Magnetic moments of MnFeP8 (Cc)

The starting structure is that of MnP4 (Cc), with the Mn on one of its sites replaced by Fe.

VASP relaxed the atoms and the lattice in PBE, with PBE PAW potentials (P, Mn_pv, Fe_pv), a 520 eV cutoff, Gaussian smearing of 0.1 eV and 6×6×3 k-points along the computed cell's own vectors. The spins are collinear and spin–orbit coupling is left out, so no moment has an orbital part. An atom's moment is the part within a sphere round it, so the atoms' moments needn't add up to the cell's. In a test, such moments on V to Ni lay typically 0.2 to 0.4 μB from measured ordered moments. In a test, a search of spin orders like the one below ended with antiparallel spins for three in four known antiferromagnets, and with parallel ones for seven in eight ferromagnets.

Computing times, on virtual CPUs of a shared Intel Xeon server
Method | k-points | Work | Runs | Total CPU time
PBE (VASP) | 6×6×3 | 1 cell of 20 atoms, relaxed | 6 | 3.8 h
A total includes any relaxation, mostly from another method's geometry, and further runs for band edges, spin states, other properties or references, whose cells and meshes can differ.

A machine-learned potential finds that the relaxed structure, once disturbed, distorts and gains about 8 meV per atom or more. The PBE formation energy is against the pure elements, each relaxed by the same method, and has no fitted corrections. In a test on known compounds, such values lay typically 0.05 eV per atom from measured enthalpies, and over 0.18 in one case of ten. It doesn't show whether the crystal is stable against other compounds.

Property | Method and value
Net spin moment of the 20-atom cell | PBE gives 2.00 μB
Formation energy | PBE gives −0.367 eV/atom
Volume | PBE gives 14.80 Å³ per atom

In PBE the state given has parallel spins, and no gap or one of under 0.1 eV. Its spins started with sizes of 4 μB on Mn and 3 μB on Fe. The crystal was first relaxed from a start with parallel spins, and one other pattern of signs was then tried at that geometry. The first state is the one given. The other had antiparallel spins that cancel, and lay 4 meV per atom of Mn above it. So small a difference leaves the true order open. The relaxation kept the symmetry of the atoms and their starting spins. Any distortions of under 0.02 Å were then averaged out.

The crystal is monoclinic (Cc). Its 20-atom cell in extended XYZ format, in Å:
20
Lattice="2.5461 -5.2552 0.0378 2.5461 5.2552 0.0378 -0.5499 0 11.0553" pbc="T T T"
P 1.164 -2.528 8.903
P 1.439 2.528 3.375
P 3.235 -2.539 8.017
P 3.51 2.539 2.489
P 3.275 0.694 8.055
P 3.55 -0.694 2.528
P 1.198 0.667 8.786
P 1.473 -0.667 3.258
P 2.608 4.379 6.155
P 2.883 -4.379 0.627
P 1.943 4.186 10.635
P 2.217 -4.186 5.107
P 2.695 1.161 5.935
P 2.97 -1.161 0.407
P 1.852 0.983 10.924
P 2.127 -0.983 5.396
Mn 1.41 -2.726 0.183
Mn 1.136 2.726 5.71
Fe 2.219 4.361 8.385
Fe 2.494 -4.361 2.857

Spin moments in μB, in the same order of atoms:
PBE: −0.01 −0.01 0.01 0.01 0.00 0.00 0.00 0.00 0.01 0.01 0.00 0.00 −0.01 −0.01 −0.01 −0.01 0.82 0.82 0.23 0.23